Relaxed structures: Sn7Ge3Si4

One point defect at a time was put into Sn7Ge3Si4: Si vacancy (site 1 of 4); Ge vacancy (site 1 of 3). The perfect cell has 42 atoms. Its lattice was held, and the atoms relaxed.

Sn7Ge3Si4 (P1), relaxed in PBEsol:
42
Lattice="0.0012 -7.3475 -0.0009 -6.3637 -3.6727 0.0009 -2.1161 -1.2272 -24.8151" pbc="T T T"
Sn -4.233 -7.348 -24.43
Sn -6.355 -3.674 -24.429
Sn -2.113 -3.674 -24.43
Sn -6.354 -6.123 -23.217
Sn -2.112 -6.124 -23.218
Sn -4.234 -2.45 -23.217
Sn -6.361 -6.125 -20.427
Sn -2.118 -6.126 -20.428
Sn -4.24 -2.451 -20.427
Sn -6.361 -8.575 -19.211
Sn -4.24 -4.901 -19.211
Sn -2.119 -1.228 -19.211
Ge -6.361 -8.573 -16.561
Ge -4.24 -4.9 -16.561
Ge -2.119 -1.227 -16.561
Si -4.238 -7.349 -15.894
Si -6.36 -3.675 -15.894
Si -2.118 -3.675 -15.894
Sn -4.239 -7.348 -13.31
Sn -6.361 -3.674 -13.309
Sn -2.118 -3.674 -13.31
Sn -6.36 -6.123 -12.094
Sn -2.117 -6.124 -12.094
Sn -4.239 -2.45 -12.094
Ge -6.363 -6.123 -9.447
Ge -2.12 -6.124 -9.448
Ge -4.242 -2.45 -9.447
Si -6.363 -8.573 -8.772
Si -4.242 -4.899 -8.772
Si -2.121 -1.226 -8.772
Sn -6.363 -8.572 -6.165
Sn -4.242 -4.899 -6.165
Sn -2.121 -1.225 -6.165
Si -4.241 -7.348 -5.297
Si -6.363 -3.674 -5.296
Si -2.12 -3.674 -5.297
Ge -4.241 -7.347 -2.883
Ge -6.363 -3.673 -2.882
Ge -2.12 -3.674 -2.883
Si -6.362 -6.122 -2.199
Si -2.119 -6.123 -2.2
Si -4.241 -2.449 -2.199
